Relaxed structures: MoCr2Si6

Biaxial strain was applied to MoCr2Si6 in the (010) plane. Positive strain is tensile. Indices refer to the conventional cell of the ordered crystal (C222). On the hexagonal axes of the simpler crystal in which Cr and Mo aren't told apart, (010) is of the type {10-10}. The atoms and the rest of the lattice relaxed, so that the only stress is the imposed one.

MoCr2Si6 (C222), relaxed in PBEsol (GPAW):
{"group": "C222", "cell": {"a": 4.472, "b": 7.702, "c": 6.406}, "sites": [["Cr", "4k", 0.25, 0.25, 0.665], ["Mo", "2b", 0, 0.5, 0], ["Si", "4g", 0, 0.1666, 0], ["Si", "8l", 0.2451, 0.0848, 0.3389]]}

MoCr2Si6 (C222), -0.5% biaxial strain in the (010) plane, relaxed in PBEsol (GPAW):
{"group": "C222", "cell": {"a": 4.449, "b": 7.72, "c": 6.373}, "sites": [["Cr", "4k", 0.25, 0.25, 0.6651], ["Mo", "2b", 0, 0.5, 0], ["Si", "4g", 0, 0.1666, 0], ["Si", "8l", 0.2451, 0.0851, 0.3391]]}

MoCr2Si6 (C222), +0.5% biaxial strain in the (010) plane, relaxed in PBEsol (GPAW):
{"group": "C222", "cell": {"a": 4.494, "b": 7.685, "c": 6.438}, "sites": [["Cr", "4k", 0.25, 0.25, 0.6649], ["Mo", "2b", 0, 0.5, 0], ["Si", "4g", 0, 0.1666, 0], ["Si", "8l", 0.2451, 0.0844, 0.3388]]}

MoCr2Si6 (C222), +1% biaxial strain in the (010) plane, relaxed in PBEsol (GPAW):
{"group": "C222", "cell": {"a": 4.516, "b": 7.668, "c": 6.47}, "sites": [["Cr", "4k", 0.25, 0.25, 0.6648], ["Mo", "2b", 0, 0.5, 0], ["Si", "4g", 0, 0.1665, 0], ["Si", "8l", 0.2451, 0.0841, 0.3387]]}

MoCr2Si6 (C222), +1% biaxial strain in the (010) plane, other dimensions held, relaxed in PBEsol (GPAW):
{"group": "C222", "cell": {"a": 4.516, "b": 7.702, "c": 6.47}, "sites": [["Cr", "4k", 0.25, 0.25, 0.6648], ["Mo", "2b", 0, 0.5, 0], ["Si", "4g", 0, 0.1666, 0], ["Si", "8l", 0.2451, 0.0843, 0.3387]]}
